Relaxed structures: Mg2CdZnS4

In Mg2CdZnS4, one S atom in 16 (next to 3 Mg and 1 Zn) was replaced by P, Cl or Br. All runs used one cell of 32 atoms, in which the atoms and the lattice relaxed.

Mg2CdZnS4 (R3m), relaxed in r2SCAN (VASP):
{"group": "R3m", "cell": {"a": 3.987, "c": 39.225}, "sites": [["Cd", "3a", 0, 0, 0.2489], ["Mg", "3a", 0, 0, 0.0034], ["Mg", "3a", 0, 0, 0.4971], ["S", "3a", 0, 0, 0.1843], ["S", "3a", 0, 0, 0.4347], ["S", "3a", 0, 0, 0.6904], ["S", "3a", 0, 0, 0.9412], ["Zn", "3a", 0, 0, 0.7499]]}

Mg2CdZnS4 (R3m), relaxed in PBEsol (VASP):
{"group": "R3m", "cell": {"a": 3.972, "c": 39.051}, "sites": [["Cd", "3a", 0, 0, 0.249], ["Mg", "3a", 0, 0, 0.0033], ["Mg", "3a", 0, 0, 0.4972], ["S", "3a", 0, 0, 0.1846], ["S", "3a", 0, 0, 0.4345], ["S", "3a", 0, 0, 0.6906], ["S", "3a", 0, 0, 0.9408], ["Zn", "3a", 0, 0, 0.75]]}

P substituting for S (next to 3 Mg and 1 Zn) in Mg2CdZnS4 (R3m), 1 in 16, spin-polarized, relaxed in r2SCAN (VASP):
{"group": "R3m", "cell": {"a": 7.967, "c": 39.552}, "sites": [["Cd", "3a", 0, 0, 0.7525], ["Cd", "9b", 0.0011, 0.5005, 0.7513], ["Mg", "3a", 0, 0, 0.5029], ["Mg", "3a", 0, 0, 0.9965], ["Mg", "9b", 0.1668, 0.3336, 0.8361], ["Mg", "9b", 0.1702, 0.3404, 0.3314], ["P", "3a", 0, 0, 0.308], ["S", "3a", 0, 0, 0.0584], ["S", "3a", 0, 0, 0.565], ["S", "3a", 0, 0, 0.8161], ["S", "9b", 0.0022, 0.5011, 0.5644], ["S", "9b", 0.1667, 0.3334, 0.1488], ["S", "9b", 0.1669, 0.3338, 0.6424], ["S", "9b", 0.1677, 0.3354, 0.3929], ["Zn", "3a", 0, 0, 0.2502], ["Zn", "9b", 0.1671, 0.3342, 0.5829]]}

P substituting for S (next to 3 Mg and 1 Zn) in Mg2CdZnS4 (R3m), 1 in 16, spin-polarized, relaxed in PBEsol (VASP):
{"group": "R3m", "cell": {"a": 7.931, "c": 39.4}, "sites": [["Cd", "3a", 0, 0, 0.7525], ["Cd", "9b", 0.0008, 0.5004, 0.7512], ["Mg", "3a", 0, 0, 0.5029], ["Mg", "3a", 0, 0, 0.9967], ["Mg", "9b", 0.1669, 0.3338, 0.836], ["Mg", "9b", 0.1696, 0.3392, 0.3315], ["P", "3a", 0, 0, 0.308], ["S", "3a", 0, 0, 0.0588], ["S", "3a", 0, 0, 0.5652], ["S", "3a", 0, 0, 0.8157], ["S", "9b", 0.0021, 0.501, 0.5646], ["S", "9b", 0.1667, 0.3335, 0.1483], ["S", "9b", 0.1669, 0.3338, 0.6422], ["S", "9b", 0.1678, 0.3356, 0.3933], ["Zn", "3a", 0, 0, 0.2501], ["Zn", "9b", 0.1671, 0.3342, 0.5829]]}

Cl substituting for S (next to 3 Mg and 1 Zn) in Mg2CdZnS4 (R3m), 1 in 16, spin-polarized, relaxed in r2SCAN (VASP):
{"group": "R3m", "cell": {"a": 7.989, "c": 39.508}, "sites": [["Cd", "3a", 0, 0, 0.7536], ["Cd", "9b", 0.1668, 0.3336, 0.085], ["Cl", "3a", 0, 0, 0.3145], ["Mg", "3a", 0, 0, 0.5028], ["Mg", "3a", 0, 0, 0.9976], ["Mg", "9b", 0.1696, 0.3392, 0.8372], ["Mg", "9b", 0.1735, 0.347, 0.332], ["S", "3a", 0, 0, 0.0591], ["S", "3a", 0, 0, 0.5655], ["S", "3a", 0, 0, 0.8171], ["S", "9b", 0.0088, 0.5044, 0.5663], ["S", "9b", 0.1668, 0.3337, 0.6433], ["S", "9b", 0.1678, 0.3356, 0.3928], ["S", "9b", 0.168, 0.336, 0.1487], ["Zn", "3a", 0, 0, 0.2241], ["Zn", "9b", 0.0003, 0.5001, 0.2499]]}

Cl substituting for S (next to 3 Mg and 1 Zn) in Mg2CdZnS4 (R3m), 1 in 16, spin-polarized, relaxed in PBEsol (VASP):
{"group": "R3m", "cell": {"a": 7.972, "c": 39.286}, "sites": [["Cd", "3a", 0, 0, 0.7524], ["Cd", "9b", 0.0005, 0.5002, 0.7517], ["Cl", "3a", 0, 0, 0.3134], ["Mg", "3a", 0, 0, 0.5028], ["Mg", "3a", 0, 0, 0.9977], ["Mg", "9b", 0.1678, 0.3355, 0.8366], ["Mg", "9b", 0.1733, 0.3466, 0.3321], ["S", "3a", 0, 0, 0.0596], ["S", "3a", 0, 0, 0.5658], ["S", "3a", 0, 0, 0.8161], ["S", "9b", 0.0075, 0.5038, 0.566], ["S", "9b", 0.1669, 0.3337, 0.3933], ["S", "9b", 0.1669, 0.3338, 0.6431], ["S", "9b", 0.1673, 0.3346, 0.1489], ["Zn", "3a", 0, 0, 0.2276], ["Zn", "9b", 0.001, 0.5005, 0.2498]]}

Br substituting for S (next to 3 Mg and 1 Zn) in Mg2CdZnS4 (R3m), 1 in 16, relaxed in r2SCAN (VASP):
{"group": "R3m", "cell": {"a": 8.036, "c": 39.522}, "sites": [["Br", "3a", 0, 0, 0.3099], ["Cd", "3a", 0, 0, 0.7521], ["Cd", "9b", 0.0014, 0.5007, 0.7519], ["Mg", "3a", 0, 0, 0.5029], ["Mg", "3a", 0, 0, 0.9977], ["Mg", "9b", 0.1667, 0.3334, 0.8362], ["Mg", "9b", 0.1785, 0.357, 0.3326], ["S", "3a", 0, 0, 0.0592], ["S", "3a", 0, 0, 0.5656], ["S", "3a", 0, 0, 0.8162], ["S", "9b", 0, 0.5, 0.0598], ["S", "9b", 0.0061, 0.5031, 0.5652], ["S", "9b", 0.1668, 0.3337, 0.1497], ["S", "9b", 0.1673, 0.3346, 0.643], ["Zn", "3a", 0, 0, 0.2328], ["Zn", "9b", 0.001, 0.5005, 0.2495]]}

Br substituting for S (next to 3 Mg and 1 Zn) in Mg2CdZnS4 (R3m), 1 in 16, relaxed in PBEsol (VASP):
{"group": "R3m", "cell": {"a": 8.009, "c": 39.329}, "sites": [["Br", "3a", 0, 0, 0.6907], ["Cd", "3a", 0, 0, 0.2482], ["Cd", "9b", 0.1676, 0.3352, 0.5815], ["Mg", "3a", 0, 0, 0.0022], ["Mg", "3a", 0, 0, 0.4973], ["Mg", "9b", 0.0247, 0.5124, 0.0005], ["Mg", "9b", 0.1669, 0.3338, 0.8307], ["S", "3a", 0, 0, 0.1842], ["S", "3a", 0, 0, 0.4344], ["S", "3a", 0, 0, 0.9404], ["S", "9b", 0.0017, 0.5009, 0.6908], ["S", "9b", 0.1667, 0.3334, 0.5173], ["S", "9b", 0.167, 0.334, 0.273], ["S", "9b", 0.1691, 0.3383, 0.768], ["Zn", "3a", 0, 0, 0.7647], ["Zn", "9b", 0.1678, 0.3356, 0.0841]]}
